Relaxed structures: MnS

One point defect at a time was put into MnS: S interstitial; N interstitial. The perfect cell has 32 atoms. Its lattice was held, and the atoms relaxed.

A neutral S interstitial in MnS (I-4m2), 32-atom cell, spin-polarized, relaxed in r2SCAN:
{"group": "I-42m", "cell": {"a": 11.163, "c": 10.934}, "sites": [["Mn", "4d", 0, 0.5, 0.25], ["Mn", "4e", 0, 0, 0.2264], ["Mn", "8f", 0, 0.2284, 0], ["Mn", "8g", 0, 0.2504, 0.5], ["Mn", "8i", 0.2312, 0.2312, 0.7707], ["S", "2a", 0, 0, 0], ["S", "8i", 0.1173, 0.1173, 0.6284], ["S", "8i", 0.1466, 0.1466, 0.15], ["S", "16j", 0.1165, 0.3715, 0.8837]]}

A neutral N interstitial in MnS (I-4m2), 32-atom cell, spin-polarized, relaxed in r2SCAN:
{"group": "Fmm2", "cell": {"a": 15.787, "b": 15.787, "c": 10.934}, "sites": [["Mn", "8c", 0, 0.1073, 0.8931], ["Mn", "8c", 0, 0.133, 0.371], ["Mn", "8d", 0.0985, 0, 0.0963], ["Mn", "8d", 0.1321, 0, 0.6207], ["Mn", "16e", 0.1232, 0.246, 0.6261], ["Mn", "16e", 0.2453, 0.1216, 0.3618], ["N", "4a", 0, 0, 0.9953], ["S", "4a", 0, 0, 0.2606], ["S", "4a", 0, 0, 0.7295], ["S", "8b", 0.25, 0.25, 0.2457], ["S", "8c", 0, 0.2377, 0.7567], ["S", "8d", 0.233, 0, 0.2267], ["S", "16e", 0.125, 0.1247, 0.4947], ["S", "16e", 0.1333, 0.1311, 0.996]]}

A neutral N interstitial in MnS (I-4m2), 32-atom cell, spin-polarized, relaxed in PBE:
{"group": "Fmm2", "cell": {"a": 15.649, "b": 15.649, "c": 10.749}, "sites": [["Mn", "8c", 0, 0.1049, 0.8932], ["Mn", "8c", 0, 0.134, 0.369], ["Mn", "8d", 0.0982, 0, 0.0972], ["Mn", "8d", 0.1335, 0, 0.6219], ["Mn", "16e", 0.1227, 0.2461, 0.6262], ["Mn", "16e", 0.2456, 0.1218, 0.3617], ["N", "4a", 0, 0, 0.9953], ["S", "4a", 0, 0, 0.2632], ["S", "4a", 0, 0, 0.7275], ["S", "8b", 0.25, 0.25, 0.2451], ["S", "8c", 0, 0.2362, 0.7576], ["S", "8d", 0.2326, 0, 0.2268], ["S", "16e", 0.1247, 0.1244, 0.4946], ["S", "16e", 0.1334, 0.1322, 0.9956]]}
